Relaxed structures: Cd2HgZn3S6

One point defect at a time was put into Cd2HgZn3S6: Hg-on-Zn antisite (site 2 of 3); Cd vacancy (site 1 of 2); Li interstitial. The perfect cell has 36 atoms. Its lattice was held, and the atoms relaxed.

Cd2HgZn3S6 (P3m1), relaxed in r2SCAN+D4:
{"group": "P3m1", "cell": {"a": 3.951, "c": 19.692}, "sites": [["Cd", "1a", 0, 0, 0.0064], ["Cd", "1c", "2/3", "1/3", 0.8273], ["Hg", "1a", 0, 0, 0.4918], ["S", "1a", 0, 0, 0.3639], ["S", "1a", 0, 0, 0.8791], ["S", "1b", "1/3", "2/3", 0.2106], ["S", "1b", "1/3", "2/3", 0.5466], ["S", "1c", "2/3", "1/3", 0.0576], ["S", "1c", "2/3", "1/3", 0.6994], ["Zn", "1b", "1/3", "2/3", 0.3286], ["Zn", "1b", "1/3", "2/3", 0.6638], ["Zn", "1c", "2/3", "1/3", 0.175]]}

A neutral Hg-on-Zn antisite (site 2 of 3) in Cd2HgZn3S6 (P3m1), 36-atom cell, relaxed in r2SCAN:
{"group": "P31m", "cell": {"a": 6.873, "c": 19.752}, "sites": [["Cd", "3c", 0, 0.3365, 0.8303], ["Cd", "3c", 0, 0.6672, 0.0078], ["Hg", "1a", 0, 0, 0.6635], ["Hg", "3c", 0, 0.6582, 0.4896], ["S", "1a", 0, 0, 0.2104], ["S", "1a", 0, 0, 0.536], ["S", "2b", "1/3", "2/3", 0.2094], ["S", "2b", "1/3", "2/3", 0.5466], ["S", "3c", 0, 0.3336, 0.0578], ["S", "3c", 0, 0.3568, 0.703], ["S", "3c", 0, 0.665, 0.3619], ["S", "3c", 0, 0.6697, 0.8808], ["Zn", "1a", 0, 0, 0.3284], ["Zn", "2b", "1/3", "2/3", 0.3268], ["Zn", "2b", "1/3", "2/3", 0.6639], ["Zn", "3c", 0, 0.3329, 0.1748]]}

A neutral Hg-on-Zn antisite (site 2 of 3) in Cd2HgZn3S6 (P3m1), 36-atom cell, relaxed in PBEsol:
{"group": "P31m", "cell": {"a": 6.825, "c": 19.574}, "sites": [["Cd", "3c", 0, 0.3368, 0.8304], ["Cd", "3c", 0, 0.6673, 0.0076], ["Hg", "1a", 0, 0, 0.6642], ["Hg", "3c", 0, 0.6591, 0.4899], ["S", "1a", 0, 0, 0.2102], ["S", "1a", 0, 0, 0.5364], ["S", "2b", "1/3", "2/3", 0.2092], ["S", "2b", "1/3", "2/3", 0.5463], ["S", "3c", 0, 0.3337, 0.0573], ["S", "3c", 0, 0.356, 0.703], ["S", "3c", 0, 0.6651, 0.3621], ["S", "3c", 0, 0.6699, 0.8806], ["Zn", "1a", 0, 0, 0.3286], ["Zn", "2b", "1/3", "2/3", 0.3272], ["Zn", "2b", "1/3", "2/3", 0.6639], ["Zn", "3c", 0, 0.3329, 0.1749]]}

A neutral Hg-on-Zn antisite (site 2 of 3) in Cd2HgZn3S6 (P3m1), 36-atom cell, relaxed in r2SCAN+D4:
{"group": "P31m", "cell": {"a": 6.843, "c": 19.692}, "sites": [["Cd", "3c", 0, 0.3364, 0.8301], ["Cd", "3c", 0, 0.6672, 0.0078], ["Hg", "1a", 0, 0, 0.6635], ["Hg", "3c", 0, 0.658, 0.4893], ["S", "1a", 0, 0, 0.2105], ["S", "1a", 0, 0, 0.5361], ["S", "2b", "1/3", "2/3", 0.2094], ["S", "2b", "1/3", "2/3", 0.5468], ["S", "3c", 0, 0.3336, 0.058], ["S", "3c", 0, 0.3569, 0.703], ["S", "3c", 0, 0.665, 0.3618], ["S", "3c", 0, 0.6696, 0.8809], ["Zn", "1a", 0, 0, 0.3284], ["Zn", "2b", "1/3", "2/3", 0.3268], ["Zn", "2b", "1/3", "2/3", 0.6638], ["Zn", "3c", 0, 0.3329, 0.175]]}

A neutral Cd vacancy (site 1 of 2) in Cd2HgZn3S6 (P3m1), 36-atom cell, spin-polarized, relaxed in r2SCAN:
{"group": "P31m", "cell": {"a": 6.873, "c": 19.752}, "sites": [["Cd", "2b", "1/3", "2/3", 0.835], ["Cd", "3c", 0, 0.33, 0.0003], ["Hg", "3c", 0, 0.3302, 0.4937], ["S", "1a", 0, 0, 0.0568], ["S", "1a", 0, 0, 0.6989], ["S", "2b", "1/3", "2/3", 0.0539], ["S", "2b", "1/3", "2/3", 0.7025], ["S", "3c", 0, 0.3027, 0.8745], ["S", "3c", 0, 0.333, 0.365], ["S", "3c", 0, 0.6648, 0.5486], ["S", "3c", 0, 0.6658, 0.2098], ["Zn", "1a", 0, 0, 0.1734], ["Zn", "2b", "1/3", "2/3", 0.1714], ["Zn", "3c", 0, 0.6661, 0.3278], ["Zn", "3c", 0, 0.6697, 0.6698]]}

A neutral Cd vacancy (site 1 of 2) in Cd2HgZn3S6 (P3m1), 36-atom cell, spin-polarized, relaxed in PBEsol:
{"group": "P31m", "cell": {"a": 6.825, "c": 19.574}, "sites": [["Cd", "2b", "1/3", "2/3", 0.8356], ["Cd", "3c", 0, 0.3301, 0.9995], ["Hg", "3c", 0, 0.3311, 0.4942], ["S", "1a", 0, 0, 0.056], ["S", "1a", 0, 0, 0.702], ["S", "2b", "1/3", "2/3", 0.0529], ["S", "2b", "1/3", "2/3", 0.7027], ["S", "3c", 0, 0.2988, 0.8736], ["S", "3c", 0, 0.333, 0.3653], ["S", "3c", 0, 0.6652, 0.5486], ["S", "3c", 0, 0.6657, 0.2094], ["Zn", "1a", 0, 0, 0.1731], ["Zn", "2b", "1/3", "2/3", 0.171], ["Zn", "3c", 0, 0.6661, 0.328], ["Zn", "3c", 0, 0.6723, 0.6705]]}

A neutral Cd vacancy (site 1 of 2) in Cd2HgZn3S6 (P3m1), 36-atom cell, spin-polarized, relaxed in r2SCAN+D4 (doubtful):
{"group": "P31m", "cell": {"a": 6.843, "c": 19.692}, "sites": [["Cd", "2b", "1/3", "2/3", 0.8347], ["Cd", "3c", 0, 0.3297, 0.9998], ["Hg", "3c", 0, 0.3306, 0.4936], ["S", "1a", 0, 0, 0.0569], ["S", "1a", 0, 0, 0.701], ["S", "2b", "1/3", "2/3", 0.0537], ["S", "2b", "1/3", "2/3", 0.7024], ["S", "3c", 0, 0.2997, 0.874], ["S", "3c", 0, 0.333, 0.365], ["S", "3c", 0, 0.665, 0.5489], ["S", "3c", 0, 0.6657, 0.2097], ["Zn", "1a", 0, 0, 0.1735], ["Zn", "2b", "1/3", "2/3", 0.1712], ["Zn", "3c", 0, 0.666, 0.3277], ["Zn", "3c", 0, 0.6717, 0.6703]]}

A neutral Li interstitial in Cd2HgZn3S6 (P3m1), 36-atom cell, relaxed in r2SCAN:
{"group": "P31m", "cell": {"a": 6.873, "c": 19.752}, "sites": [["Cd", "1a", 0, 0, 0.8315], ["Cd", "2b", "1/3", "2/3", 0.825], ["Cd", "3c", 0, 0.3345, 0.0049], ["Hg", "3c", 0, 0.3978, 0.4911], ["Li", "1a", 0, 0, 0.4765], ["S", "1a", 0, 0, 0.0547], ["S", "1a", 0, 0, 0.704], ["S", "2b", "1/3", "2/3", 0.0556], ["S", "2b", "1/3", "2/3", 0.6968], ["S", "3c", 0, 0.3302, 0.3615], ["S", "3c", 0, 0.3376, 0.8779], ["S", "3c", 0, 0.6666, 0.2075], ["S", "3c", 0, 0.7126, 0.5476], ["Zn", "1a", 0, 0, 0.1719], ["Zn", "2b", "1/3", "2/3", 0.1724], ["Zn", "3c", 0, 0.6639, 0.3247], ["Zn", "3c", 0, 0.6719, 0.6648]]}

A neutral Li interstitial in Cd2HgZn3S6 (P3m1), 36-atom cell, relaxed in PBEsol:
{"group": "P31m", "cell": {"a": 6.825, "c": 19.574}, "sites": [["Cd", "1a", 0, 0, 0.8315], ["Cd", "2b", "1/3", "2/3", 0.8244], ["Cd", "3c", 0, 0.3346, 0.005], ["Hg", "3c", 0, 0.3988, 0.4936], ["Li", "1a", 0, 0, 0.4605], ["S", "1a", 0, 0, 0.055], ["S", "1a", 0, 0, 0.7035], ["S", "2b", "1/3", "2/3", 0.0559], ["S", "2b", "1/3", "2/3", 0.6956], ["S", "3c", 0, 0.3291, 0.364], ["S", "3c", 0, 0.338, 0.8775], ["S", "3c", 0, 0.6666, 0.209], ["S", "3c", 0, 0.719, 0.5457], ["Zn", "1a", 0, 0, 0.173], ["Zn", "2b", "1/3", "2/3", 0.1735], ["Zn", "3c", 0, 0.6631, 0.3269], ["Zn", "3c", 0, 0.6725, 0.6638]]}

A neutral Li interstitial in Cd2HgZn3S6 (P3m1), 36-atom cell, relaxed in r2SCAN+D4:
{"group": "P31m", "cell": {"a": 6.843, "c": 19.692}, "sites": [["Cd", "1a", 0, 0, 0.8316], ["Cd", "2b", "1/3", "2/3", 0.8245], ["Cd", "3c", 0, 0.3346, 0.0049], ["Hg", "3c", 0, 0.3987, 0.4912], ["Li", "1a", 0, 0, 0.4744], ["S", "1a", 0, 0, 0.055], ["S", "1a", 0, 0, 0.7042], ["S", "2b", "1/3", "2/3", 0.0559], ["S", "2b", "1/3", "2/3", 0.6964], ["S", "3c", 0, 0.3298, 0.3618], ["S", "3c", 0, 0.3381, 0.8779], ["S", "3c", 0, 0.6666, 0.2077], ["S", "3c", 0, 0.7142, 0.5476], ["Zn", "1a", 0, 0, 0.1722], ["Zn", "2b", "1/3", "2/3", 0.1726], ["Zn", "3c", 0, 0.6636, 0.3249], ["Zn", "3c", 0, 0.6722, 0.6647]]}
